Relaxed structures: PtSSe

In a sheet of PtSSe, one Se atom in 12 was replaced by Cl, Br or I. All runs used one cell of 36 atoms, in which the atoms and the in-plane lattice relaxed.

A sheet of PtSSe, relaxed in r2SCAN (our DFT code):
36
Lattice="0 12.5397 0 -10.8597 -6.2698 0 0 0 15.5713" pbc="T T F"
Se -9.05 -5.225 6.506
Se -7.24 -2.09 6.506
Se -3.62 -2.09 6.506
Se -9.05 1.045 6.506
Se -5.43 1.045 6.506
Se -1.81 1.045 6.506
Se -7.24 4.18 6.506
Se -3.62 4.18 6.506
Se 0 4.18 6.506
Se -5.43 7.315 6.506
Se -1.81 7.315 6.506
Se 0 10.45 6.506
Pt -9.05 -3.135 7.849
Pt -5.43 -3.135 7.849
Pt -7.24 0 7.849
Pt -3.62 0 7.849
Pt 0 0 7.849
Pt -9.05 3.135 7.849
Pt -5.43 3.135 7.849
Pt -1.81 3.135 7.849
Pt -7.24 6.27 7.849
Pt -3.62 6.27 7.849
Pt 0 6.27 7.849
Pt -1.81 9.405 7.849
S -7.24 -4.18 9.067
S -9.05 -1.045 9.067
S -5.43 -1.045 9.067
S -1.81 -1.045 9.067
S -7.24 2.09 9.067
S -3.62 2.09 9.067
S 0 2.09 9.067
S -9.05 5.225 9.067
S -5.43 5.225 9.067
S -1.81 5.225 9.067
S -3.62 8.36 9.067
S 0 8.36 9.067

A sheet of PtSSe, relaxed in HSE06 (our DFT code):
36
Lattice="0 12.4983 0 -10.8239 -6.2492 0 0 0 15.5713" pbc="T T F"
Se -9.02 -5.208 6.521
Se -7.216 -2.083 6.521
Se -3.608 -2.083 6.521
Se -9.02 1.042 6.521
Se -5.412 1.042 6.521
Se -1.804 1.042 6.521
Se -7.216 4.166 6.521
Se -3.608 4.166 6.521
Se 0 4.166 6.521
Se -5.412 7.291 6.521
Se -1.804 7.291 6.521
Se 0 10.415 6.521
Pt -9.02 -3.125 7.849
Pt -5.412 -3.125 7.849
Pt -7.216 0 7.849
Pt -3.608 0 7.849
Pt 0 0 7.849
Pt -9.02 3.125 7.849
Pt -5.412 3.125 7.849
Pt -1.804 3.125 7.849
Pt -7.216 6.249 7.849
Pt -3.608 6.249 7.849
Pt 0 6.249 7.849
Pt -1.804 9.374 7.849
S -7.216 -4.166 9.053
S -9.02 -1.042 9.053
S -5.412 -1.042 9.053
S -1.804 -1.042 9.053
S -7.216 2.083 9.053
S -3.608 2.083 9.053
S 0 2.083 9.053
S -9.02 5.208 9.053
S -5.412 5.208 9.053
S -1.804 5.208 9.053
S -3.608 8.332 9.053
S 0 8.332 9.053

Cl substituting for Se in a sheet of PtSSe, 1 in 12, relaxed in r2SCAN (our DFT code):
36
Lattice="0 12.5296 0 -10.8509 -6.2648 0 0 0 15.5713" pbc="T T F"
Cl -9.042 -5.221 6.412
Se -7.228 -2.085 6.497
Se -3.612 -2.085 6.507
Se -9.042 1.039 6.507
Se -5.425 1.044 6.534
Se -1.814 1.048 6.497
Se -7.234 4.17 6.497
Se -3.622 4.179 6.507
Se -0.006 4.179 6.497
Se -5.42 7.313 6.497
Se -1.808 7.309 6.534
Se 0.001 10.435 6.497
Pt -5.424 -3.132 7.847
Pt -9.042 3.131 7.847
Pt -1.81 3.133 7.847
Pt -9.042 -3.102 7.852
Pt -10.846 -0.007 7.861
Pt -7.239 -0.007 7.861
Pt -3.608 -0.001 7.861
Pt -0.026 -0.015 7.852
Pt -5.429 3.141 7.861
Pt -7.208 6.25 7.852
Pt -3.626 6.264 7.861
Pt -1.805 9.405 7.861
S -10.849 -4.178 9.056
S -7.236 -4.178 9.056
S -9.042 -1.076 9.06
S -5.423 -1.053 9.079
S -1.781 -1.028 9.06
S -10.842 2.09 9.079
S -7.243 2.09 9.079
S -3.611 2.095 9.079
S -9.042 5.223 9.056
S -5.453 5.236 9.06
S -1.811 5.212 9.079
S -3.623 8.36 9.079

Cl substituting for Se in a sheet of PtSSe, 1 in 12, relaxed in PBEsol (VASP):
36
Lattice="0 12.5101 0 -10.834 -6.255 0 0 0 15.5713" pbc="T T F"
Cl -9.028 -5.213 6.476
Se -7.216 -2.082 6.514
Se -3.605 -2.081 6.525
Se -9.028 1.035 6.525
Se -1.812 1.047 6.514
Se -7.223 4.163 6.514
Se -3.618 4.174 6.525
Se -0.007 4.173 6.514
Se -5.411 7.302 6.514
Se 0.001 10.418 6.514
Se -5.417 1.043 6.554
Se -1.806 7.298 6.554
Pt -9.028 -3.103 7.849
Pt -5.414 -3.126 7.848
Pt -0.021 -0.012 7.849
Pt -9.028 3.124 7.848
Pt -1.808 3.129 7.848
Pt -7.201 6.243 7.849
Pt -10.828 -0.008 7.866
Pt -7.229 -0.008 7.866
Pt -3.601 -0.001 7.866
Pt -5.421 3.137 7.866
Pt -3.622 6.254 7.866
Pt -1.802 9.392 7.866
S -7.222 -4.17 9.033
S -9.028 -1.076 9.036
S -1.776 -1.026 9.036
S -0.001 2.085 9.033
S -9.028 5.212 9.033
S -5.446 5.229 9.036
S -5.413 -1.052 9.056
S -10.824 2.087 9.056
S -7.233 2.087 9.056
S -3.605 2.093 9.056
S -1.809 5.203 9.056
S -3.618 8.348 9.056

Cl substituting for Se in a sheet of PtSSe, 1 in 12, relaxed in HSE06 (our DFT code):
36
Lattice="0 12.4934 0 -10.8196 -6.2467 0 0 0 15.5713" pbc="T T F"
Cl -9.016 -5.206 6.443
Se -7.206 -2.077 6.511
Se -3.601 -2.079 6.522
Se -9.016 1.034 6.522
Se -1.812 1.044 6.511
Se -7.212 4.156 6.511
Se -3.612 4.168 6.522
Se -0.007 4.17 6.511
Se -5.401 7.291 6.511
Se -0.001 10.402 6.511
Se -5.41 1.041 6.551
Se -1.803 7.288 6.551
Pt -9.016 -3.092 7.847
Pt -5.408 -3.122 7.846
Pt -0.027 -0.016 7.847
Pt -9.016 3.121 7.846
Pt -1.805 3.124 7.846
Pt -7.186 6.231 7.847
Pt -10.815 -0.007 7.862
Pt -7.218 -0.007 7.862
Pt -3.598 -0.001 7.862
Pt -5.414 3.131 7.862
Pt -3.615 6.246 7.862
Pt -1.8 9.378 7.862
S -7.214 -4.165 9.039
S -9.016 -1.073 9.046
S -1.776 -1.025 9.046
S 0.001 2.082 9.039
S -9.016 5.207 9.039
S -5.437 5.222 9.046
S -5.408 -1.051 9.064
S -10.81 2.085 9.064
S -7.222 2.085 9.064
S -3.599 2.089 9.064
S -1.805 5.196 9.064
S -3.614 8.335 9.064

Br substituting for Se in a sheet of PtSSe, 1 in 12, relaxed in r2SCAN (our DFT code):
36
Lattice="0 12.5419 0 -10.8616 -6.2709 0 0 0 15.5713" pbc="T T F"
Br -9.051 -5.226 6.204
Se -7.227 -2.074 6.502
Se -3.615 -2.087 6.521
Se -9.051 1.038 6.521
Se -5.431 1.045 6.548
Se -1.831 1.049 6.502
Se -7.234 4.16 6.502
Se -3.626 4.184 6.521
Se -0.014 4.197 6.502
Se -5.41 7.32 6.502
Se -1.81 7.316 6.548
Se -0.007 10.431 6.502
Pt -9.051 -3.105 7.836
Pt -0.027 -0.015 7.836
Pt -7.215 6.256 7.836
Pt -5.43 -3.135 7.852
Pt -10.857 -0.003 7.876
Pt -7.246 -0.003 7.876
Pt -3.615 -0.002 7.876
Pt -9.051 3.134 7.852
Pt -5.431 3.141 7.876
Pt -1.811 3.136 7.852
Pt -3.626 6.269 7.876
Pt -1.81 9.412 7.876
S -10.851 -4.187 9.041
S -7.251 -4.187 9.041
S -9.051 5.238 9.041
S -9.051 -1.078 9.069
S -5.429 -1.057 9.091
S -1.781 -1.029 9.069
S -10.851 2.095 9.091
S -7.252 2.095 9.091
S -3.611 2.098 9.091
S -5.46 5.242 9.069
S -1.812 5.214 9.091
S -3.63 8.368 9.091

Br substituting for Se in a sheet of PtSSe, 1 in 12, relaxed in PBEsol (VASP):
36
Lattice="0 12.5216 0 -10.844 -6.2608 0 0 0 15.5713" pbc="T T F"
Br -9.037 -5.217 6.265
Se -7.215 -2.071 6.519
Se -3.608 -2.083 6.54
Se -9.037 1.035 6.54
Se -1.828 1.048 6.519
Se -7.223 4.153 6.519
Se -3.622 4.178 6.54
Se -0.015 4.19 6.519
Se -5.401 7.309 6.519
Se -0.006 10.414 6.519
Se -5.422 1.043 6.568
Se -1.807 7.304 6.568
Pt -9.037 -3.105 7.833
Pt -0.022 -0.013 7.833
Pt -7.207 6.248 7.833
Pt -5.42 -3.129 7.855
Pt -10.839 -0.004 7.88
Pt -7.235 -0.004 7.88
Pt -3.608 -0.002 7.88
Pt -9.037 3.128 7.855
Pt -5.423 3.137 7.88
Pt -1.809 3.132 7.855
Pt -3.621 6.258 7.88
Pt -1.806 9.398 7.88
S -10.836 -4.179 9.018
S -7.238 -4.179 9.018
S -9.037 -1.079 9.044
S -1.777 -1.026 9.044
S -9.037 5.227 9.018
S -5.453 5.235 9.044
S -5.42 -1.056 9.067
S -10.832 2.091 9.067
S -7.241 2.091 9.067
S -3.605 2.095 9.067
S -1.81 5.205 9.067
S -3.624 8.356 9.067

Br substituting for Se in a sheet of PtSSe, 1 in 12, relaxed in HSE06 (our DFT code):
36
Lattice="0 12.5078 0 -10.832 -6.2539 0 0 0 15.5713" pbc="T T F"
Br -9.027 -5.212 6.252
Se -7.205 -2.064 6.515
Se -3.603 -2.08 6.537
Se -9.027 1.033 6.537
Se -1.831 1.046 6.515
Se -7.212 4.145 6.515
Se -3.619 4.174 6.537
Se -0.016 4.19 6.515
Se -5.39 7.3 6.515
Se -0.01 10.399 6.515
Se -5.416 1.042 6.569
Se -1.805 7.296 6.569
Pt -9.027 -3.088 7.83
Pt -5.414 -3.126 7.85
Pt -0.034 -0.02 7.83
Pt -9.027 3.124 7.85
Pt -1.807 3.128 7.85
Pt -7.187 6.234 7.83
Pt -10.827 -0.005 7.877
Pt -7.226 -0.005 7.877
Pt -3.604 -0.002 7.877
Pt -5.418 3.133 7.877
Pt -3.617 6.252 7.877
Pt -1.804 9.387 7.877
S -10.823 -4.174 9.02
S -7.23 -4.174 9.02
S -9.027 5.221 9.02
S -9.027 -1.078 9.056
S -5.416 -1.056 9.076
S -1.774 -1.024 9.056
S -10.82 2.091 9.076
S -7.234 2.091 9.076
S -3.599 2.092 9.076
S -5.447 5.23 9.056
S -1.806 5.197 9.076
S -3.623 8.346 9.076

I substituting for Se in a sheet of PtSSe, 1 in 12, relaxed in r2SCAN (our DFT code):
36
Lattice="0 12.561 0 -10.8781 -6.2805 0 0 0 15.5713" pbc="T T F"
I -9.065 -5.234 5.981
Se -7.23 -2.061 6.512
Se -3.62 -2.09 6.54
Se -9.065 1.04 6.54
Se -1.852 1.049 6.512
Se -7.235 4.152 6.512
Se -3.632 4.19 6.54
Se -0.022 4.22 6.512
Se -5.4 7.33 6.512
Se -0.017 10.432 6.512
Se -5.439 1.047 6.559
Se -1.813 7.327 6.559
Pt -9.065 -3.119 7.812
Pt -0.018 -0.011 7.812
Pt -7.234 6.27 7.812
Pt -5.439 -3.14 7.86
Pt -7.253 0.004 7.89
Pt -3.629 -0.003 7.89
Pt -9.065 3.141 7.86
Pt -5.435 3.139 7.89
Pt -1.813 3.14 7.86
Pt -3.623 6.277 7.89
Pt 0.001 6.285 7.89
Pt -1.817 9.419 7.89
S -10.856 -4.2 9.021
S -7.275 -4.2 9.021
S -9.065 5.26 9.021
S -9.065 -1.069 9.08
S -5.442 -1.06 9.103
S -1.794 -1.036 9.08
S -10.868 2.103 9.103
S -7.262 2.103 9.103
S -3.613 2.097 9.103
S -5.458 5.245 9.08
S -1.81 5.22 9.103
S -3.639 8.378 9.103

I substituting for Se in a sheet of PtSSe, 1 in 12, relaxed in PBEsol (VASP):
36
Lattice="0 12.5377 0 -10.858 -6.2688 0 0 0 15.5713" pbc="T T F"
I -9.048 -5.224 6.047
Se -7.217 -2.061 6.529
Se -1.845 1.049 6.529
Se -7.225 4.146 6.529
Se -0.022 4.208 6.529
Se -5.393 7.318 6.529
Se -0.014 10.415 6.529
Se -3.613 -2.086 6.557
Se -9.048 1.038 6.557
Se -5.429 1.045 6.574
Se -3.625 4.183 6.557
Se -1.81 7.314 6.574
Pt -9.048 -3.117 7.815
Pt -0.015 -0.009 7.815
Pt -7.223 6.26 7.815
Pt -5.429 -3.134 7.864
Pt -10.857 0.004 7.893
Pt -7.24 0.004 7.893
Pt -3.622 -0.003 7.893
Pt -9.048 3.134 7.864
Pt -5.425 3.134 7.893
Pt -1.81 3.134 7.864
Pt -3.617 6.266 7.893
Pt -1.813 9.402 7.893
S -10.838 -4.191 9.003
S -7.259 -4.191 9.003
S -9.048 5.248 9.003
S -9.048 -1.068 9.055
S -5.431 -1.057 9.077
S -1.789 -1.033 9.055
S -10.848 2.098 9.077
S -7.248 2.098 9.077
S -3.607 2.094 9.077
S -5.449 5.236 9.055
S -1.807 5.212 9.077
S -3.631 8.363 9.077

I substituting for Se in a sheet of PtSSe, 1 in 12, relaxed in HSE06 (our DFT code):
36
Lattice="0 12.5221 0 -10.8445 -6.2611 0 0 0 15.5713" pbc="T T F"
I -9.037 -5.218 6.019
Se -7.208 -2.056 6.528
Se -1.845 1.047 6.528
Se -7.213 4.14 6.528
Se -0.022 4.205 6.528
Se -5.384 7.308 6.528
Se -0.016 10.401 6.528
Se -3.609 -2.083 6.554
Se -9.037 1.036 6.554
Se -5.422 1.044 6.572
Se -3.621 4.178 6.554
Se -1.807 7.305 6.572
Pt -9.037 -3.111 7.811
Pt -0.017 -0.01 7.811
Pt -7.212 6.251 7.811
Pt -5.422 -3.13 7.86
Pt -7.23 0.005 7.889
Pt -3.619 -0.002 7.889
Pt -9.037 3.13 7.86
Pt -5.418 3.128 7.889
Pt -1.808 3.131 7.86
Pt -3.611 6.259 7.889
Pt 0 6.266 7.889
Pt -1.811 9.39 7.889
S -10.825 -4.186 9.009
S -7.25 -4.186 9.009
S -9.037 5.24 9.009
S -9.037 -1.066 9.064
S -5.425 -1.056 9.086
S -1.788 -1.032 9.064
S -10.835 2.096 9.086
S -7.239 2.096 9.086
S -3.603 2.091 9.086
S -5.442 5.229 9.064
S -1.805 5.205 9.086
S -3.627 8.352 9.086
